Zn3Hg5Se4Te4 (P1)

Zn3Hg5Se4Te4 was modelled from Hg2SeTe (P-4m2; itself made from HgTe by substitution) by rearranging the Se and Te atoms into a pattern of space group I-42m, then replacing 37.5% of the Hg by Zn in an ordered pattern.

How was it computed?
We optimised the atoms and lattice with plane-wave r2SCAN in VASP. We then ran the hybrid HSE06 (VASP) on the result.

Computing times, on virtual CPUs of a shared Intel Xeon server
Method | k-points | One run
r2SCAN (VASP) | 4×4×4 | not given
r2SCAN (GPAW) | 4×4×4 | 45 min on 8 CPUs
HSE06 (VASP) | 2×2×2 | not given
r2SCANh (VASP) | 2×2×2 | not given
One run is the wall time to compute the 16-atom cell from scratch, at fixed geometry with those k-points, plus any analysis of its bands, orbitals and charges, which differs between methods.

Spin-orbit coupling is left out of the properties listed below, though the crystal holds Hg and Te.

Where are the atoms?
The crystal is triclinic, P1 (No. 1), with a = 6.188 Å, b = 6.234 Å, c = 13.043 Å, α = 103.6°, β = 103.6°, γ = 90.2°. Its sites are Se (0.462, 0.946, 0.3746), (0.911, 0.429, 0.3748), (0.094, 0.053, 0.6273), (0.823, 0.845, 0.1446); Te (0.550, 0.574, 0.6424), (0.691, 0.172, 0.8868), (0.180, 0.720, 0.8869), (0.318, 0.293, 0.1359); Zn (0.986, 0.999, 0.0211), (0.640, 0.123, 0.2610), (0.358, 0.895, 0.7574); Hg (0.516, 0.527, 0.0137), (0.132, 0.631, 0.2622), (0.754, 0.760, 0.5134), (0.251, 0.256, 0.4861), (0.903, 0.350, 0.7534).

What is known of its stability?
At 0 K, the machine-learned potential PET-OMAD-S finds no imaginary vibration in a supercell of 64 atoms. Its r2SCAN energy of mixing from Hg2SeTe and Zn2SeTe in the I-42m structure is +12 meV/atom.

What does the calculation predict?
Band gap (eV): r2SCAN gives 0.17, HSE06 gives 0.63
Formation energy (eV/atom): r2SCAN gives −0.378
Volume per atom (Å³): r2SCAN gives 29.65

The r2SCAN gap is so narrow that the bands may be crossed or inverted.